Relaxed structures: BiSCl

In BiSCl, every S atom was replaced by O or Se. Each began in the structure of BiSCl, and the atoms and the lattice relaxed within its symmetry.

BiOCl (Pnma), relaxed in PBE+D3(BJ) (Quantum ESPRESSO):
{"group": "Pnma", "cell": {"a": 7.134, "b": 3.83, "c": 8.5}, "sites": [["Bi", "4c", 0.182, 0.25, 0.086], ["Cl", "4c", 0.0408, 0.75, 0.3315], ["O", "4c", 0.1233, 0.75, 0.9513]]}

BiSeCl (Pnma), held on the lattice of BiSCl, relaxed in PBE+D3(BJ) (Quantum ESPRESSO):
{"group": "Pnma", "cell": {"a": 7.783, "b": 3.988, "c": 9.75}, "sites": [["Bi", "4c", 0.1478, 0.25, 0.1408], ["Cl", "4c", 0.0177, 0.25, 0.6835], ["Se", "4c", 0.1903, 0.75, 0.9429]]}
